Computed properties of Nb6Cu3Ag (Amm2)

Nb6Cu3Ag was built from Nb3Cu2 (I4/mmm) by replacing 25% of the Cu by Ag in an ordered pattern.

The DFT code relaxed the cell in r2SCAN, with the DFT code's soft PAW datasets, plane waves to 500 eV, Gaussian smearing of 0.1 eV. A copy was also relaxed with the hybrid HSE06 and PBEsol.

Computing times, on virtual CPUs of a shared Intel Xeon server
Method | k-points | One run
r2SCAN | 7×7×7 | 4.6 min on 1 CPU
PBEsol | 7×7×7 | 3 min on 1 CPU
r2SCAN+D3(BJ)-ATM | 7×7×7 | 3.3 min on 1 CPU
HSE06 | 7×7×7 | 4.4 min on 16 CPUs
One run is the wall time to compute the 10-atom cell from scratch, at fixed geometry with those k-points, plus any analysis of its bands, orbitals and charges, which differs between methods.

HSE06 tends to make a metal's bands too wide and its moments too large, so a GGA is often nearer to measurement. The density of states is a broadened average over interpolated bands, and can be 20% or more from the value at the Fermi level itself.

data_Nb6Cu3Ag
_symmetry_space_group_name_H-M 'Amm2'
_symmetry_Int_Tables_number 38
_cell_length_a 4.689
_cell_length_b 4.689
_cell_length_c 14.713
_cell_angle_alpha 90
_cell_angle_beta 90
_cell_angle_gamma 90
loop_
_atom_site_label
_atom_site_fract_x
_atom_site_fract_y
_atom_site_fract_z
Ag1 0 0 0.7899
Cu1 0.5 0 0.2933
Cu2 0.5 0 0.7046
Cu3 0 0 0.2048
Nb1 0 0 0.002
Nb2 0.5 0 0.5004
Nb3 0 0 0.6033
Nb4 0.5 0 0.1078
Nb5 0.5 0 0.8968
Nb6 0 0 0.397

Property | Method and value
Formation energy (eV/atom) | r2SCAN gives 0.069, HSE06 gives 0.070, PBEsol gives 0.062
Volume per atom (Å³) | r2SCAN gives 16.18, HSE06 gives 16.20, PBEsol gives 15.80
Bulk modulus (GPa) | PBEsol gives 174
Density of states within 0.4 eV of E_F (states/eV per atom) | r2SCAN gives 0.58, HSE06 gives 0.45, PBEsol gives 0.61
Shear modulus (GPa) | PBEsol gives 64
Debye temperature from elasticity (K) | PBEsol gives 355

It has no band gap in r2SCAN, and the states at the Fermi level are mainly Nb d. It has none in HSE06 either.

At 0 K, r2SCAN finds no imaginary vibration at the zone centre. In r2SCAN it is unstable against its elements.